Relaxed structures: BaSrTiHfO6

Films of BaSrTiHfO6 with (100) faces were cut to different thicknesses. Each has the bulk's composition, and bare surfaces. Indices refer to the conventional cell of the ordered crystal (I-4). On the cubic axes of the simpler crystal in which Ba and Sr aren't told apart, (100) is of the type {110}. The in-plane lattice was held at the bulk's, and all atoms relaxed.

The (100) surface of BaSrTiHfO6 (I-4), 5.7 Å film, relaxed in PBEsol (VASP):
20
Lattice="5.6806 0 0 0 8.0711 0 0 0 18.5106" pbc="T T F"
O 4.251 4.149 6.865
O 1.525 7.966 6.999
Ba 0.013 2.021 7.266
Sr 0.002 6.049 7.517
Hf 3.017 4.051 8.33
Ti 2.678 8.038 8.333
O 2.839 1.978 8.361
O 4.62 8.047 8.384
O 0.982 4.065 8.467
O 2.844 6.098 8.504
O 1.858 0.029 10.044
O 5.677 2.063 10.006
O 3.901 4.012 10.127
O 0.001 6.013 10.149
Hf 5.504 0.015 10.18
Ti 0.163 4.003 10.177
Sr 2.838 2.013 10.994
Ba 2.827 6.056 11.245
O 1.315 3.931 11.512
O 4.27 0.113 11.646

The (100) surface of BaSrTiHfO6 (I-4), 8.5 Å film, relaxed in PBEsol (VASP):
30
Lattice="5.6806 0 0 0 8.0711 0 0 0 21.351" pbc="T T F"
O 4.628 4.151 6.789
O 1.305 7.977 6.84
Ba 0.034 2.001 7.68
O 2.877 1.973 7.816
Hf 3.063 4.045 7.89
Sr 0.047 6.056 7.856
O 2.845 6.093 7.92
Ti 2.652 8.066 7.965
O 4.532 8.032 8.934
O 1.179 4.052 9.058
O 1.709 0.09 9.541
O 4.078 3.966 9.55
Hf 0 0.01 10.675
O 0 2.068 10.675
Sr 2.84 2.062 10.675
Ti 0 4.004 10.675
O 0 6.004 10.675
Ba 2.84 6.024 10.675
O 3.971 0.09 11.81
O 1.603 3.966 11.801
O 4.501 4.052 12.293
O 1.149 8.032 12.417
O 2.835 6.093 13.431
Ti 3.029 8.066 13.386
O 2.803 1.973 13.535
Hf 2.618 4.045 13.461
Sr 5.634 6.056 13.495
Ba 5.646 2.001 13.671
O 4.375 7.977 14.511
O 1.053 4.151 14.562

The (100) surface of BaSrTiHfO6 (I-4), 11.4 Å film, relaxed in PBEsol (VASP):
40
Lattice="5.6806 0 0 0 8.0711 0 0 0 24.1913" pbc="T T F"
O 4.666 4.16 6.803
O 1.318 7.977 6.818
Ba 0.054 1.995 7.66
O 2.889 1.977 7.81
Sr 0.085 6.064 7.84
Hf 3.109 4.044 7.914
O 2.834 6.084 7.943
Ti 2.646 8.067 7.968
O 4.529 8.028 8.908
O 1.201 4.041 9.065
O 1.698 0.098 9.525
O 4.097 3.962 9.575
Hf 5.61 0.007 10.64
Ti 0.114 4.018 10.635
O 0.03 6.005 10.644
Sr 2.852 2.038 10.733
O 0.013 2.066 10.659
Ba 2.857 6.042 10.728
O 4.047 0.061 11.924
O 1.569 3.976 11.887
O 4.473 4.097 12.267
O 1.271 8.012 12.304
O 2.81 1.969 13.548
Ba 5.664 2.007 13.464
O 2.827 6.102 13.532
Sr 5.669 6.073 13.458
Hf 2.911 4.043 13.552
Ti 2.727 8.054 13.557
O 4.424 7.997 14.616
O 1.143 4.133 14.666
O 1.64 0.005 15.126
O 3.992 3.992 15.283
O 0.007 2.049 16.249
Ti 0.194 4.031 16.223
Hf 5.412 0.009 16.278
Sr 2.756 2.029 16.351
O 5.632 6.012 16.382
Ba 2.786 6.031 16.532
O 3.855 0.125 17.388
O 1.522 3.942 17.373
